Relaxed structures: Tb

Films of Tb with (0001) faces were cut to different thicknesses. Each has the bulk's composition, and bare surfaces. The in-plane lattice was held at the bulk's, and all atoms relaxed.

Tb (P63/mmc), spin-polarized, relaxed in PBEsol (VASP):
{"group": "P6_3/mmc", "cell": {"a": 3.468, "c": 5.579}, "sites": [["Tb", "2c", "1/3", "2/3", 0.25]]}

The (0001) surface of Tb (P63/mmc), 5.6 Å film, spin-polarized, relaxed in PBEsol (VASP):
2
Lattice="3.4682 0 0 -1.7341 3.0035 0 0 0 15.7896" pbc="T T F"
Tb 0 2.002 6.578
Tb 1.734 1.001 9.211
